Trigonal HfTi4S4Se6 from first principles

The starting structure is that of HfTi4Se10 (P-3m1), with 2/5 of the Se replaced by S in one ordered arrangement.

How was it computed?
Structure relaxed by r2SCAN+D3(BJ) in our DFT code. Also run on that structure: the hybrid HISS (our DFT code). Relaxed separately: rVV10 (our DFT code) and the hybrid HSE06+D3(BJ) (our DFT code).

Computing times, on virtual CPUs of a shared Intel Xeon server
Method | k-points | One run
r2SCAN+D3(BJ) (our DFT code) | 10×10×1 | 2.4 min on 2 CPUs
r2SCAN+D3(BJ) (VASP) | 10×10×1 | not given
rVV10 (our DFT code) | 10×10×1 | 3 min on 1 CPU
r2SCAN-L (VASP) | 10×10×1 | not given
r2SCAN+D3(BJ)-ATM (our DFT code) | 10×10×1 | 1.7 min on 4 CPUs
HISS (our DFT code) | 10×10×1 | 4.7 min on 8 CPUs
HSE06+D3(BJ) (our DFT code) | 10×10×1 | 2.7 min on 12 CPUs
One run is the wall time to compute the 15-atom cell from scratch, at fixed geometry with those k-points, plus any analysis of its bands, orbitals and charges, which differs between methods.

The formation energy's elemental references include the S8 molecule. HSE06+D3(BJ) (our DFT code): In tests on layered crystals, this functional made a layer's own lattice about 1% too small, and put the layers about 3% too close. HISS tends to make a metal's bands too wide and its moments too large, so a GGA is often nearer to measurement. HSE06+D3(BJ) tends to make a metal's bands too wide and its moments too large, so a GGA is often nearer to measurement. HISS is a doubly range-separated hybrid on PBE, with exact exchange only at middle range. The density of states is a broadened average over interpolated bands, and can be 20% or more from the value at the Fermi level itself.

Where are the atoms?
The crystal is trigonal (P3m1). Its primitive cell in POSCAR format:
HfTi4S4Se6
1.0
3.5314 0 0
-1.7657 3.0583 0
0 0 29.6839
S Ti Se Hf
4 4 6 1
Direct
0.6667 0.3333 0.8475
0.6667 0.3333 0.6587
0.3333 0.6667 0.7499
0.3333 0.6667 0.3475
0 0 0.3034
0 0 0.0975
0 0 0.8914
0 0 0.7044
0.6667 0.3333 0.2508
0.6667 0.3333 0.0462
0.6667 0.3333 0.4476
0.3333 0.6667 0.1488
0.3333 0.6667 0.9442
0.3333 0.6667 0.5588
0 0 0.5033

What does the calculation predict?
Property | Method and value
Formation energy (eV/atom) | r2SCAN+D3(BJ) gives −1.444, rVV10 gives −1.246, HSE06+D3(BJ) gives −1.429
Bulk modulus (GPa) | rVV10 gives 38, HSE06+D3(BJ) gives 47
Density of states within 0.4 eV of E_F (states/eV per atom) | r2SCAN+D3(BJ) gives 0.29, rVV10 gives 0.39, HISS gives 0.08, HSE06+D3(BJ) gives 0.17
Shear modulus (GPa) | rVV10 gives 23, HSE06+D3(BJ) gives 37

The tight-binding model GFN1-xTB has no result, as it failed a test of convergence.